Relaxed structures: In2Al4As3Sb3

In In2Al4As3Sb3, one As atom in 9 (site 1 of 3) was replaced by P or Ge. All runs used one cell of 36 atoms, in which the atoms and the lattice relaxed.

In2Al4As3Sb3 (P3m1), relaxed in r2SCAN+D3(BJ):
{"group": "P3m1", "cell": {"a": 4.262, "c": 20.971}, "sites": [["Al", "1a", 0, 0, 0.9991], ["Al", "1b", "1/3", "2/3", 0.6571], ["Al", "1c", "2/3", "1/3", 0.3385], ["Al", "1c", "2/3", "1/3", 0.8283], ["As", "1a", 0, 0, 0.6241], ["As", "1b", "1/3", "2/3", 0.3059], ["As", "1c", "2/3", "1/3", 0.4549], ["In", "1a", 0, 0, 0.4981], ["In", "1b", "1/3", "2/3", 0.1805], ["Sb", "1a", 0, 0, 0.1248], ["Sb", "1b", "1/3", "2/3", 0.7839], ["Sb", "1c", "2/3", "1/3", 0.9548]]}

P substituting for As (site 1 of 3) in In2Al4As3Sb3 (P3m1), 1 in 9, relaxed in r2SCAN:
{"group": "P31m", "cell": {"a": 7.405, "c": 21.04}, "sites": [["Al", "1a", 0, 0, 0.0013], ["Al", "2b", "1/3", "2/3", 0.001], ["Al", "3c", 0, 0.3325, 0.6608], ["Al", "3c", 0, 0.3338, 0.1723], ["Al", "3c", 0, 0.6752, 0.3438], ["As", "2b", "1/3", "2/3", 0.3758], ["As", "3c", 0, 0.3322, 0.5443], ["As", "3c", 0, 0.6662, 0.6938], ["In", "1a", 0, 0, 0.4995], ["In", "2b", "1/3", "2/3", 0.5016], ["In", "3c", 0, 0.6667, 0.8194], ["P", "1a", 0, 0, 0.3763], ["Sb", "1a", 0, 0, 0.8753], ["Sb", "2b", "1/3", "2/3", 0.8752], ["Sb", "3c", 0, 0.3337, 0.0456], ["Sb", "3c", 0, 0.6677, 0.2169]]}

P substituting for As (site 1 of 3) in In2Al4As3Sb3 (P3m1), 1 in 9, relaxed in PBEsol:
{"group": "P31m", "cell": {"a": 7.382, "c": 20.991}, "sites": [["Al", "1a", 0, 0, 0.9986], ["Al", "2b", "1/3", "2/3", 0.999], ["Al", "3c", 0, 0.3245, 0.6555], ["Al", "3c", 0, 0.6661, 0.8274], ["Al", "3c", 0, 0.6675, 0.3393], ["As", "2b", "1/3", "2/3", 0.6242], ["As", "3c", 0, 0.3338, 0.3065], ["As", "3c", 0, 0.6679, 0.4559], ["In", "1a", 0, 0, 0.5008], ["In", "2b", "1/3", "2/3", 0.4986], ["In", "3c", 0, 0.3333, 0.1814], ["P", "1a", 0, 0, 0.6235], ["Sb", "1a", 0, 0, 0.1248], ["Sb", "2b", "1/3", "2/3", 0.125], ["Sb", "3c", 0, 0.3323, 0.7826], ["Sb", "3c", 0, 0.6662, 0.9542]]}

P substituting for As (site 1 of 3) in In2Al4As3Sb3 (P3m1), 1 in 9, relaxed in r2SCAN+D3(BJ):
{"group": "P31m", "cell": {"a": 7.367, "c": 20.944}, "sites": [["Al", "1a", 0, 0, 0.9986], ["Al", "2b", "1/3", "2/3", 0.999], ["Al", "3c", 0, 0.3249, 0.6561], ["Al", "3c", 0, 0.6662, 0.8276], ["Al", "3c", 0, 0.6675, 0.3392], ["As", "2b", "1/3", "2/3", 0.6244], ["As", "3c", 0, 0.3338, 0.3064], ["As", "3c", 0, 0.6679, 0.4557], ["In", "1a", 0, 0, 0.5006], ["In", "2b", "1/3", "2/3", 0.4985], ["In", "3c", 0, 0.3333, 0.1809], ["P", "1a", 0, 0, 0.6238], ["Sb", "1a", 0, 0, 0.1246], ["Sb", "2b", "1/3", "2/3", 0.1247], ["Sb", "3c", 0, 0.3323, 0.7829], ["Sb", "3c", 0, 0.6663, 0.9543]]}

Ge substituting for As (site 1 of 3) in In2Al4As3Sb3 (P3m1), 1 in 9, relaxed in r2SCAN:
{"group": "P31m", "cell": {"a": 7.417, "c": 21.092}, "sites": [["Al", "1a", 0, 0, 0.0021], ["Al", "2b", "1/3", "2/3", 0.0024], ["Al", "3c", 0, 0.3321, 0.1738], ["Al", "3c", 0, 0.3335, 0.6594], ["Al", "3c", 0, 0.6686, 0.346], ["As", "2b", "1/3", "2/3", 0.375], ["As", "3c", 0, 0.3322, 0.5443], ["As", "3c", 0, 0.6669, 0.6934], ["Ge", "1a", 0, 0, 0.3728], ["In", "1a", 0, 0, 0.4971], ["In", "2b", "1/3", "2/3", 0.5007], ["In", "3c", 0, 0.6666, 0.8176], ["Sb", "1a", 0, 0, 0.8759], ["Sb", "2b", "1/3", "2/3", 0.8761], ["Sb", "3c", 0, 0.3329, 0.0463], ["Sb", "3c", 0, 0.6651, 0.2171]]}

Ge substituting for As (site 1 of 3) in In2Al4As3Sb3 (P3m1), 1 in 9, relaxed in PBEsol:
{"group": "P31m", "cell": {"a": 7.396, "c": 21.004}, "sites": [["Al", "1a", 0, 0, 0.0019], ["Al", "2b", "1/3", "2/3", 0.0024], ["Al", "3c", 0, 0.3319, 0.1739], ["Al", "3c", 0, 0.3336, 0.6597], ["Al", "3c", 0, 0.6681, 0.3464], ["As", "2b", "1/3", "2/3", 0.3749], ["As", "3c", 0, 0.3319, 0.5439], ["As", "3c", 0, 0.667, 0.693], ["Ge", "1a", 0, 0, 0.3724], ["In", "1a", 0, 0, 0.4969], ["In", "2b", "1/3", "2/3", 0.5007], ["In", "3c", 0, 0.6665, 0.8174], ["Sb", "1a", 0, 0, 0.8757], ["Sb", "2b", "1/3", "2/3", 0.8759], ["Sb", "3c", 0, 0.3328, 0.0465], ["Sb", "3c", 0, 0.6649, 0.2176]]}

Ge substituting for As (site 1 of 3) in In2Al4As3Sb3 (P3m1), 1 in 9, relaxed in r2SCAN+D3(BJ):
{"group": "P31m", "cell": {"a": 7.377, "c": 21.005}, "sites": [["Al", "1a", 0, 0, 0.998], ["Al", "2b", "1/3", "2/3", 0.9976], ["Al", "3c", 0, 0.3315, 0.6539], ["Al", "3c", 0, 0.6664, 0.3405], ["Al", "3c", 0, 0.668, 0.8263], ["As", "2b", "1/3", "2/3", 0.625], ["As", "3c", 0, 0.3331, 0.3068], ["As", "3c", 0, 0.668, 0.4557], ["Ge", "1a", 0, 0, 0.6273], ["In", "1a", 0, 0, 0.5031], ["In", "2b", "1/3", "2/3", 0.4993], ["In", "3c", 0, 0.3335, 0.1826], ["Sb", "1a", 0, 0, 0.124], ["Sb", "2b", "1/3", "2/3", 0.1238], ["Sb", "3c", 0, 0.335, 0.7826], ["Sb", "3c", 0, 0.6671, 0.9536]]}
